Relaxed structures: InGaO3

In InGaO3, every O atom was replaced by S or Se. Each began in the structure of InGaO3, and the atoms and the lattice relaxed within its symmetry.

InGaS3 (R3c), relaxed in PBE (VASP):
{"group": "R3c", "cell": {"a": 6.446, "c": 17.332}, "sites": [["Ga", "6a", 0, 0, 0.1428], ["In", "6a", 0, 0, 0.3586], ["S", "18b", 0.0231, 0.3804, 0.4162]]}
